Computed properties of Pd6Te5Se (R32)

Pd6Te5Se was derived from PdSe (P42/m) by relaxing it anew from the NiAs type structure, then replacing 83.3% of the Se by Te in an ordered pattern.

The DFT code relaxed the cell in PBEsol, with the DFT code's soft PAW datasets, plane waves to 420 eV, Gaussian smearing of 0.1 eV. A copy was also relaxed with the machine-learned potential PET-OMat-S.

Computing times, on virtual CPUs of a shared Intel Xeon (Granite Rapids) server
Method | k-points | One run
PBEsol | 6×6×6 | 4 min on 1 CPU
r2SCAN | 6×6×6 | 3 min on 2 CPUs
PET-OMat-S | n/a | under 1 s on 1 CPU
One run is the wall time to compute the 12-atom cell from scratch, at fixed geometry with those k-points, plus any analysis of its bands, orbitals and charges, which differs between methods.

The density of states is a broadened average over interpolated bands, and can be 20% or more from the value at the Fermi level itself.

Property | PBEsol | PET-OMat-S
Formation energy (eV/atom) | −0.357 | −0.346
Volume per atom (Å³) | 20.51 | 21.50
Bulk modulus (GPa) | n/a | 93
Density of states within 0.4 eV of E_F (states/eV per atom) | 0.52 | n/a

It has no band gap in PBEsol, and the states at the Fermi level are mainly Te p and Pd d.

At 0 K, PET-OMat-S finds no imaginary vibration at the zone centre. Its PBEsol energy of mixing from PdSe and PdTe in the P63/mmc structure is +7 meV/atom.

The crystal is trigonal (R32). Its primitive cell in extended XYZ format, in Å:
12
Lattice="-6.1628 3.5581 0 6.1628 3.5581 0 2.0543 -3.5581 -5.6111" pbc="T T T"
Pd 0.033 0.024 -0.007
Pd 2.058 3.518 -0.007
Pd -2.091 3.575 -0.007
Pd 2.05 3.518 -2.798
Pd 4.076 0.024 -2.798
Pd 0.037 0.017 -2.798
Te 2.047 -1.191 -4.208
Te 4.116 2.368 -4.208
Te 0 2.381 -4.208
Te -2.054 1.186 -1.419
Te 0 4.744 -1.386
Se 2.054 1.186 -1.403